Relaxed structures: NiAu2

In NiAu2, every Au atom was replaced by Cu, Ag or Pt. Each began in the structure of NiAu2, and the atoms and the lattice relaxed within its symmetry.

NiAu2 (I4/mmm), relaxed in AM05 (VASP):
{"group": "I4/mmm", "cell": {"a": 2.829, "c": 11.009}, "sites": [["Au", "4e", 0, 0, 0.3456], ["Ni", "2a", 0, 0, 0]]}

NiAu2 (I4/mmm), relaxed in BEEF-vdW (VASP):
{"group": "I4/mmm", "cell": {"a": 2.96, "c": 10.985}, "sites": [["Au", "4e", 0, 0, 0.3468], ["Ni", "2a", 0, 0, 0]]}

NiAu2 (I4/mmm), relaxed in HSE06 (our DFT code):
{"group": "I4/mmm", "cell": {"a": 2.943, "c": 10.483}, "sites": [["Au", "4e", 0, 0, 0.3465], ["Ni", "2a", 0, 0, 0]]}

NiAu2 (I4/mmm), relaxed in HSEsol (our DFT code):
{"group": "I4/mmm", "cell": {"a": 2.913, "c": 10.335}, "sites": [["Au", "4e", 0, 0, 0.3464], ["Ni", "2a", 0, 0, 0]]}

NiCu2 (I4/mmm), relaxed in BEEF-vdW (VASP):
{"group": "I4/mmm", "cell": {"a": 2.559, "c": 10.793}, "sites": [["Cu", "4e", 0, 0, 0.3359], ["Ni", "2a", 0, 0, 0]]}

NiCu2 (I4/mmm), relaxed in HSEsol (our DFT code):
{"group": "I4/mmm", "cell": {"a": 2.5, "c": 10.488}, "sites": [["Cu", "4e", 0, 0, 0.3361], ["Ni", "2a", 0, 0, 0]]}

NiAg2 (I4/mmm), relaxed in r2SCAN (our DFT code):
{"group": "I4/mmm", "cell": {"a": 2.805, "c": 11.352}, "sites": [["Ag", "4e", 0, 0, 0.3442], ["Ni", "2a", 0, 0, 0]]}

NiAg2 (I4/mmm), relaxed in AM05 (VASP):
{"group": "I4/mmm", "cell": {"a": 2.776, "c": 11.255}, "sites": [["Ag", "4e", 0, 0, 0.3434], ["Ni", "2a", 0, 0, 0]]}

NiAg2 (I4/mmm), relaxed in BEEF-vdW (VASP):
{"group": "I4/mmm", "cell": {"a": 2.873, "c": 11.57}, "sites": [["Ag", "4e", 0, 0, 0.3443], ["Ni", "2a", 0, 0, 0]]}

NiAg2 (I4/mmm), relaxed in HSE06 (our DFT code):
{"group": "I4/mmm", "cell": {"a": 2.847, "c": 11.215}, "sites": [["Ag", "4e", 0, 0, 0.3446], ["Ni", "2a", 0, 0, 0]]}

NiAg2 (I4/mmm), relaxed in HSEsol (our DFT code):
{"group": "I4/mmm", "cell": {"a": 2.805, "c": 11.053}, "sites": [["Ag", "4e", 0, 0, 0.3443], ["Ni", "2a", 0, 0, 0]]}

NiPt2 (I4/mmm), spin-polarized, relaxed in BEEF-vdW (VASP):
{"group": "I4/mmm", "cell": {"a": 2.778, "c": 11.215}, "sites": [["Ni", "2a", 0, 0, 0], ["Pt", "4e", 0, 0, 0.3433]]}

NiPt2 (I4/mmm), spin-polarized, relaxed in HSE06 (our DFT code):
{"group": "I4/mmm", "cell": {"a": 2.737, "c": 11.286}, "sites": [["Ni", "2a", 0, 0, 0], ["Pt", "4e", 0, 0, 0.3412]]}

NiPt2 (I4/mmm), spin-polarized, relaxed in HSEsol (our DFT code):
{"group": "I4/mmm", "cell": {"a": 2.715, "c": 11.128}, "sites": [["Ni", "2a", 0, 0, 0], ["Pt", "4e", 0, 0, 0.3416]]}

NiCu2 (I4/mmm), held on the lattice of NiAu2, relaxed in r2SCAN (our DFT code):
{"group": "I4/mmm", "cell": {"a": 2.89, "c": 10.876}, "sites": [["Cu", "4e", 0, 0, 0.3505], ["Ni", "2a", 0, 0, 0]]}

NiCu2 (I4/mmm), held on the lattice of NiAu2, relaxed in PBEsol (our DFT code):
{"group": "I4/mmm", "cell": {"a": 2.842, "c": 10.981}, "sites": [["Cu", "4e", 0, 0, 0.3447], ["Ni", "2a", 0, 0, 0]]}

NiCu2 (I4/mmm), held on the lattice of NiAu2, relaxed in BEEF-vdW (VASP):
{"group": "I4/mmm", "cell": {"a": 2.96, "c": 10.983}, "sites": [["Cu", "4e", 0, 0, 0.3465], ["Ni", "2a", 0, 0, 0]]}

NiCu2 (I4/mmm), held on the lattice of NiAu2, relaxed in HSE06 (our DFT code):
{"group": "I4/mmm", "cell": {"a": 2.943, "c": 10.482}, "sites": [["Cu", "4e", 0, 0, 0.3486], ["Ni", "2a", 0, 0, 0]]}

NiCu2 (I4/mmm), held on the lattice of NiAu2, relaxed in HSEsol (our DFT code):
{"group": "I4/mmm", "cell": {"a": 2.913, "c": 10.335}, "sites": [["Cu", "4e", 0, 0, 0.3475], ["Ni", "2a", 0, 0, 0]]}
